Relaxed structures: Mg3Sc2Au2Zn

In Mg3Sc2Au2Zn, one Zn atom in 4 was replaced by Ni, Ga or Hg. All runs used one cell of 32 atoms, in which the atoms and the lattice relaxed.

Mg3Sc2Au2Zn (P-4m2), relaxed in r2SCAN (our DFT code):
{"group": "P-4m2", "cell": {"a": 4.691, "c": 6.751}, "sites": [["Au", "1b", 0.5, 0.5, 0], ["Au", "1d", 0, 0, 0.5], ["Mg", "1a", 0, 0, 0], ["Mg", "2g", 0, 0.5, 0.7426], ["Sc", "2g", 0, 0.5, 0.2637], ["Zn", "1c", 0.5, 0.5, 0.5]]}

Mg3Sc2Au2Zn (P-4m2), relaxed in PBEsol (VASP):
{"group": "P-4m2", "cell": {"a": 4.661, "c": 6.71}, "sites": [["Au", "1b", 0.5, 0.5, 0], ["Au", "1d", 0, 0, 0.5], ["Mg", "1a", 0, 0, 0], ["Mg", "2g", 0, 0.5, 0.742], ["Sc", "2g", 0, 0.5, 0.2635], ["Zn", "1c", 0.5, 0.5, 0.5]]}

Mg3Sc2Au2Zn (P-4m2), relaxed in rVV10 (our DFT code):
{"group": "P-4m2", "cell": {"a": 4.741, "c": 6.805}, "sites": [["Au", "1b", 0.5, 0.5, 0], ["Au", "1d", 0, 0, 0.5], ["Mg", "1a", 0, 0, 0], ["Mg", "2g", 0, 0.5, 0.7433], ["Sc", "2g", 0, 0.5, 0.2628], ["Zn", "1c", 0.5, 0.5, 0.5]]}

Mg3Sc2Au2Zn (P-4m2), relaxed in r2SCAN+rVV10 (our DFT code):
{"group": "P-4m2", "cell": {"a": 4.674, "c": 6.725}, "sites": [["Au", "1b", 0.5, 0.5, 0], ["Au", "1d", 0, 0, 0.5], ["Mg", "1a", 0, 0, 0], ["Mg", "2g", 0, 0.5, 0.7426], ["Sc", "2g", 0, 0.5, 0.2634], ["Zn", "1c", 0.5, 0.5, 0.5]]}

Mg3Sc2Au2Zn (P-4m2), relaxed in HSE06 (our DFT code):
{"group": "P-4m2", "cell": {"a": 4.709, "c": 6.771}, "sites": [["Au", "1b", 0.5, 0.5, 0], ["Au", "1d", 0, 0, 0.5], ["Mg", "1a", 0, 0, 0], ["Mg", "2g", 0, 0.5, 0.7438], ["Sc", "2g", 0, 0.5, 0.2626], ["Zn", "1c", 0.5, 0.5, 0.5]]}

Ni substituting for Zn in Mg3Sc2Au2Zn (P-4m2), 1 in 4, relaxed in r2SCAN (our DFT code):
{"group": "I-4m2", "cell": {"a": 9.369, "c": 13.446}, "sites": [["Au", "2a", 0, 0, 0], ["Au", "2b", 0, 0, 0.5], ["Au", "4f", 0, 0.5, 0.5008], ["Au", "8h", 0.2485, 0.2515, 0.75], ["Mg", "8g", 0.2476, 0.2476, 0.5], ["Mg", "8i", 0, 0.2473, 0.6285], ["Mg", "8i", 0, 0.2522, 0.1294], ["Ni", "2c", 0, 0.5, 0.25], ["Sc", "8i", 0, 0.249, 0.8692], ["Sc", "8i", 0, 0.2618, 0.3632], ["Zn", "2d", 0, 0.5, 0.75], ["Zn", "4e", 0, 0, 0.2513]]}

Ni substituting for Zn in Mg3Sc2Au2Zn (P-4m2), 1 in 4, relaxed in PBEsol (VASP):
{"group": "I-4m2", "cell": {"a": 9.306, "c": 13.379}, "sites": [["Au", "2a", 0, 0, 0], ["Au", "2b", 0, 0, 0.5], ["Au", "4f", 0, 0.5, 0.5009], ["Au", "8h", 0.2488, 0.2512, 0.75], ["Mg", "8g", 0.248, 0.248, 0.5], ["Mg", "8i", 0, 0.2476, 0.6288], ["Mg", "8i", 0, 0.2528, 0.13], ["Ni", "2c", 0, 0.5, 0.25], ["Sc", "8i", 0, 0.2491, 0.8691], ["Sc", "8i", 0, 0.2613, 0.3637], ["Zn", "2d", 0, 0.5, 0.75], ["Zn", "4e", 0, 0, 0.2512]]}

Ni substituting for Zn in Mg3Sc2Au2Zn (P-4m2), 1 in 4, relaxed in rVV10 (our DFT code):
{"group": "I-4m2", "cell": {"a": 9.46, "c": 13.584}, "sites": [["Au", "2a", 0, 0, 0], ["Au", "2b", 0, 0, 0.5], ["Au", "4f", 0, 0.5, 0.5014], ["Au", "8h", 0.2485, 0.2515, 0.75], ["Mg", "8g", 0.2478, 0.2478, 0.5], ["Mg", "8i", 0, 0.2473, 0.6282], ["Mg", "8i", 0, 0.2532, 0.1295], ["Ni", "2c", 0, 0.5, 0.25], ["Sc", "8i", 0, 0.249, 0.8695], ["Sc", "8i", 0, 0.2618, 0.3637], ["Zn", "2d", 0, 0.5, 0.75], ["Zn", "4e", 0, 0, 0.251]]}

Ni substituting for Zn in Mg3Sc2Au2Zn (P-4m2), 1 in 4, relaxed in r2SCAN+rVV10 (our DFT code):
{"group": "I-4m2", "cell": {"a": 9.339, "c": 13.376}, "sites": [["Au", "2a", 0, 0, 0], ["Au", "2b", 0, 0, 0.5], ["Au", "4f", 0, 0.5, 0.5007], ["Au", "8h", 0.2486, 0.2514, 0.75], ["Mg", "8g", 0.2478, 0.2478, 0.5], ["Mg", "8i", 0, 0.2474, 0.6283], ["Mg", "8i", 0, 0.2523, 0.1294], ["Ni", "2c", 0, 0.5, 0.25], ["Sc", "8i", 0, 0.249, 0.8693], ["Sc", "8i", 0, 0.2612, 0.3637], ["Zn", "2d", 0, 0.5, 0.75], ["Zn", "4e", 0, 0, 0.2513]]}

Ni substituting for Zn in Mg3Sc2Au2Zn (P-4m2), 1 in 4, relaxed in HSE06 (our DFT code):
{"group": "I-4m2", "cell": {"a": 9.423, "c": 13.427}, "sites": [["Au", "2a", 0, 0, 0], ["Au", "2b", 0, 0, 0.5], ["Au", "4f", 0, 0.5, 0.501], ["Au", "8h", 0.2478, 0.2522, 0.75], ["Mg", "8g", 0.2472, 0.2472, 0.5], ["Mg", "8i", 0, 0.2474, 0.6278], ["Mg", "8i", 0, 0.2522, 0.1287], ["Ni", "2c", 0, 0.5, 0.25], ["Sc", "8i", 0, 0.2487, 0.87], ["Sc", "8i", 0, 0.264, 0.3626], ["Zn", "2d", 0, 0.5, 0.75], ["Zn", "4e", 0, 0, 0.2517]]}

Ga substituting for Zn in Mg3Sc2Au2Zn (P-4m2), 1 in 4, relaxed in r2SCAN (our DFT code):
{"group": "I-4m2", "cell": {"a": 9.402, "c": 13.467}, "sites": [["Au", "2a", 0, 0, 0], ["Au", "2b", 0, 0, 0.5], ["Au", "4f", 0, 0.5, 0.5018], ["Au", "8h", 0.2482, 0.2518, 0.75], ["Ga", "2c", 0, 0.5, 0.25], ["Mg", "8g", 0.2492, 0.2492, 0.5], ["Mg", "8i", 0, 0.2487, 0.128], ["Mg", "8i", 0, 0.2492, 0.6284], ["Sc", "8i", 0, 0.2501, 0.8686], ["Sc", "8i", 0, 0.251, 0.3678], ["Zn", "2d", 0, 0.5, 0.75], ["Zn", "4e", 0, 0, 0.2502]]}

Ga substituting for Zn in Mg3Sc2Au2Zn (P-4m2), 1 in 4, relaxed in PBEsol (VASP):
{"group": "I-4m2", "cell": {"a": 9.338, "c": 13.399}, "sites": [["Au", "2a", 0, 0, 0], ["Au", "2b", 0, 0, 0.5], ["Au", "4f", 0, 0.5, 0.5013], ["Au", "8h", 0.2487, 0.2513, 0.75], ["Ga", "2c", 0, 0.5, 0.25], ["Mg", "8g", 0.2493, 0.2493, 0.5], ["Mg", "8i", 0, 0.2484, 0.1282], ["Mg", "8i", 0, 0.2493, 0.6288], ["Sc", "8i", 0, 0.2502, 0.8686], ["Sc", "8i", 0, 0.2507, 0.3681], ["Zn", "2d", 0, 0.5, 0.75], ["Zn", "4e", 0, 0, 0.2502]]}

Ga substituting for Zn in Mg3Sc2Au2Zn (P-4m2), 1 in 4, relaxed in rVV10 (our DFT code):
{"group": "I-4m2", "cell": {"a": 9.499, "c": 13.589}, "sites": [["Au", "2a", 0, 0, 0], ["Au", "2b", 0, 0, 0.5], ["Au", "4f", 0, 0.5, 0.5016], ["Au", "8h", 0.2485, 0.2515, 0.75], ["Ga", "2c", 0, 0.5, 0.25], ["Mg", "8g", 0.2493, 0.2493, 0.5], ["Mg", "8i", 0, 0.2484, 0.1275], ["Mg", "8i", 0, 0.2492, 0.6281], ["Sc", "8i", 0, 0.2501, 0.869], ["Sc", "8i", 0, 0.2506, 0.3684], ["Zn", "2d", 0, 0.5, 0.75], ["Zn", "4e", 0, 0, 0.2501]]}

Ga substituting for Zn in Mg3Sc2Au2Zn (P-4m2), 1 in 4, relaxed in r2SCAN+rVV10 (our DFT code):
{"group": "I-4m2", "cell": {"a": 9.367, "c": 13.419}, "sites": [["Au", "2a", 0, 0, 0], ["Au", "2b", 0, 0, 0.5], ["Au", "4f", 0, 0.5, 0.5017], ["Au", "8h", 0.2483, 0.2517, 0.75], ["Ga", "2c", 0, 0.5, 0.25], ["Mg", "8g", 0.2493, 0.2493, 0.5], ["Mg", "8i", 0, 0.2487, 0.128], ["Mg", "8i", 0, 0.2492, 0.6284], ["Sc", "8i", 0, 0.2501, 0.8688], ["Sc", "8i", 0, 0.2508, 0.3681], ["Zn", "2d", 0, 0.5, 0.75], ["Zn", "4e", 0, 0, 0.2502]]}

Ga substituting for Zn in Mg3Sc2Au2Zn (P-4m2), 1 in 4, relaxed in HSE06 (our DFT code):
{"group": "I-4m2", "cell": {"a": 9.435, "c": 13.5}, "sites": [["Au", "2a", 0, 0, 0], ["Au", "2b", 0, 0, 0.5], ["Au", "4f", 0, 0.5, 0.5017], ["Au", "8h", 0.2482, 0.2518, 0.75], ["Ga", "2c", 0, 0.5, 0.25], ["Mg", "8g", 0.2491, 0.2491, 0.5], ["Mg", "8i", 0, 0.2488, 0.1274], ["Mg", "8i", 0, 0.249, 0.6278], ["Sc", "8i", 0, 0.2501, 0.8693], ["Sc", "8i", 0, 0.2517, 0.3682], ["Zn", "2d", 0, 0.5, 0.75], ["Zn", "4e", 0, 0, 0.2503]]}

Hg substituting for Zn in Mg3Sc2Au2Zn (P-4m2), 1 in 4, relaxed in r2SCAN (our DFT code):
{"group": "I-4m2", "cell": {"a": 9.431, "c": 13.508}, "sites": [["Au", "2a", 0, 0, 0], ["Au", "2b", 0, 0, 0.5], ["Au", "4f", 0, 0.5, 0.5024], ["Au", "8h", 0.2475, 0.2525, 0.75], ["Hg", "2c", 0, 0.5, 0.25], ["Mg", "8g", 0.2498, 0.2498, 0], ["Mg", "8i", 0, 0.2466, 0.1272], ["Mg", "8i", 0, 0.2501, 0.6286], ["Sc", "8i", 0, 0.2454, 0.3694], ["Sc", "8i", 0, 0.2505, 0.8682], ["Zn", "2d", 0, 0.5, 0.75], ["Zn", "4e", 0, 0, 0.249]]}

Hg substituting for Zn in Mg3Sc2Au2Zn (P-4m2), 1 in 4, relaxed in PBEsol (VASP):
{"group": "I-4m2", "cell": {"a": 9.37, "c": 13.43}, "sites": [["Au", "2a", 0, 0, 0], ["Au", "2b", 0, 0, 0.5], ["Au", "4f", 0, 0.5, 0.5021], ["Au", "8h", 0.2478, 0.2521, 0.75], ["Hg", "2c", 0, 0.5, 0.25], ["Mg", "8g", 0.2497, 0.2497, 0], ["Mg", "8i", 0, 0.2466, 0.1276], ["Mg", "8i", 0, 0.2502, 0.6288], ["Sc", "8i", 0, 0.2453, 0.3696], ["Sc", "8i", 0, 0.2505, 0.8683], ["Zn", "2d", 0, 0.5, 0.75], ["Zn", "4e", 0, 0, 0.2491]]}

Hg substituting for Zn in Mg3Sc2Au2Zn (P-4m2), 1 in 4, relaxed in rVV10 (our DFT code):
{"group": "I-4m2", "cell": {"a": 9.533, "c": 13.618}, "sites": [["Au", "2a", 0, 0, 0], ["Au", "2b", 0, 0, 0.5], ["Au", "4f", 0, 0.5, 0.5022], ["Au", "8h", 0.2478, 0.2522, 0.75], ["Hg", "2c", 0, 0.5, 0.25], ["Mg", "8g", 0.2497, 0.2497, 0], ["Mg", "8i", 0, 0.2462, 0.1267], ["Mg", "8i", 0, 0.2502, 0.6282], ["Sc", "8i", 0, 0.2448, 0.3702], ["Sc", "8i", 0, 0.2505, 0.8686], ["Zn", "2d", 0, 0.5, 0.75], ["Zn", "4e", 0, 0, 0.249]]}

Hg substituting for Zn in Mg3Sc2Au2Zn (P-4m2), 1 in 4, relaxed in r2SCAN+rVV10 (our DFT code):
{"group": "I-4m2", "cell": {"a": 9.395, "c": 13.457}, "sites": [["Au", "2a", 0, 0, 0], ["Au", "2b", 0, 0, 0.5], ["Au", "4f", 0, 0.5, 0.5022], ["Au", "8h", 0.2476, 0.2524, 0.75], ["Hg", "2c", 0, 0.5, 0.25], ["Mg", "8g", 0.2498, 0.2498, 0], ["Mg", "8i", 0, 0.2466, 0.1272], ["Mg", "8i", 0, 0.2502, 0.6286], ["Sc", "8i", 0, 0.2454, 0.3696], ["Sc", "8i", 0, 0.2506, 0.8684], ["Zn", "2d", 0, 0.5, 0.75], ["Zn", "4e", 0, 0, 0.249]]}

Hg substituting for Zn in Mg3Sc2Au2Zn (P-4m2), 1 in 4, relaxed in HSE06 (our DFT code):
{"group": "I-4m2", "cell": {"a": 9.462, "c": 13.552}, "sites": [["Au", "2a", 0, 0, 0], ["Au", "2b", 0, 0, 0.5], ["Au", "4f", 0, 0.5, 0.5024], ["Au", "8h", 0.2475, 0.2525, 0.75], ["Hg", "2c", 0, 0.5, 0.25], ["Mg", "8g", 0.2499, 0.2499, 0], ["Mg", "8i", 0, 0.247, 0.1267], ["Mg", "8i", 0, 0.2498, 0.6279], ["Sc", "8i", 0, 0.2462, 0.3698], ["Sc", "8i", 0, 0.2505, 0.8689], ["Zn", "2d", 0, 0.5, 0.75], ["Zn", "4e", 0, 0, 0.249]]}
